Computed properties of WV4C5 (P-6m2)

WV4C5 was modelled from WMo4C5 (P-6m2; itself made from MoC by substitution) by replacing Mo by V.

Method
Structure relaxed by PBEsol in our DFT code. Also run on that structure: the hybrid HSE06 (our DFT code) and the hybrid HISS (our DFT code). Relaxed separately: the machine-learned potential MACE-MPA-0.

Computing times, on virtual CPUs of a shared AMD EPYC server
Method | k-points | One run
PBEsol (our DFT code) | 13×13×3 | 27 s on 1 CPU
r2SCAN (our DFT code) | 13×13×3 | 36 s on 1 CPU
mBEEF (VASP) | 13×13×3 | not given
HSE06 (our DFT code) | 12×12×3 | 46 s on 6 CPUs
HISS (our DFT code) | 12×12×3 | 33 s on 6 CPUs
MACE-MPA-0 | n/a | under 1 s on 1 CPU
One run is the wall time to compute the 10-atom cell from scratch, at fixed geometry with those k-points, plus any analysis of its bands, orbitals and charges, which differs between methods.

The formation energy's elemental references include diamond-cubic C. HSE06 tends to make a metal's bands too wide and its moments too large, so a GGA is often nearer to measurement. HISS tends to make a metal's bands too wide and its moments too large, so a GGA is often nearer to measurement. HISS is a doubly range-separated hybrid on PBE, with exact exchange only at middle range. The density of states is a broadened average over interpolated bands, and can be 20% or more from the value at the Fermi level itself.

Structure
The crystal is hexagonal (P-6m2). Its primitive cell in POSCAR format:
WV4C5
1.0
2.8308 0 0
-1.4154 2.4516 0
0 0 13.4067
C V W
5 4 1
Direct
0.3333 0.6667 0.1052
0.3333 0.6667 0.3031
0.3333 0.6667 0.5
0.3333 0.6667 0.6969
0.3333 0.6667 0.8948
0 0 0.2057
0 0 0.4016
0 0 0.5984
0 0 0.7943
0 0 0

Properties
Property | Method and value
Formation energy (eV/atom) | PBEsol gives −0.176, MACE-MPA-0 gives −0.229
Volume per atom (Å³) | PBEsol gives 9.30, MACE-MPA-0 gives 9.61
Bulk modulus (GPa) | PBEsol gives 321, MACE-MPA-0 gives 350
Density of states at E_F (states/eV per atom) | PBEsol gives 0.92, HSE06 gives 0.65, HISS gives 0.65
Shear modulus (GPa) | PBEsol gives 159, MACE-MPA-0 gives 145
Debye temperature from elasticity (K) | PBEsol gives 705, MACE-MPA-0 gives 679
Highest phonon at Γ (cm⁻¹) | PBEsol gives 736, MACE-MPA-0 gives 644

It has no band gap in PBEsol, and the states at the Fermi level are mainly V d. It has none in HSE06 or HISS either.

Stability
At 0 K, PBEsol finds no imaginary vibration in a supercell of 500 atoms.